Relaxed structures: CaF2

In CaF2 at 2.5 GPa, every Ca atom was replaced by Zn, Cd or Pb. Each began in the structure of CaF2, and the atoms and the lattice relaxed at 2.5 GPa within its symmetry.

CaF2 (P42/mnm), at 2.5 GPa, relaxed in PBEsol (Quantum ESPRESSO):
{"group": "P4_2/mnm", "cell": {"a": 5.082, "c": 3.521}, "sites": [["Ca", "2a", 0, 0, 0], ["F", "4f", 0.1924, 0.8076, 0.5]]}

ZnF2 (P42/mnm), at 2.5 GPa, relaxed in PBEsol (Quantum ESPRESSO):
{"group": "P4_2/mnm", "cell": {"a": 4.669, "c": 3.122}, "sites": [["F", "4f", 0.1968, 0.8032, 0.5], ["Zn", "2a", 0, 0, 0]]}

CdF2 (P42/mnm), at 2.5 GPa, relaxed in PBEsol (Quantum ESPRESSO):
{"group": "P4_2/mnm", "cell": {"a": 5.05, "c": 3.506}, "sites": [["Cd", "2a", 0, 0, 0], ["F", "4f", 0.193, 0.807, 0.5]]}

PbF2 (P42/mnm), at 2.5 GPa, relaxed in PBEsol (Quantum ESPRESSO):
{"group": "P4_2/mnm", "cell": {"a": 5.472, "c": 3.885}, "sites": [["F", "4f", 0.1909, 0.8091, 0.5], ["Pb", "2a", 0, 0, 0]]}
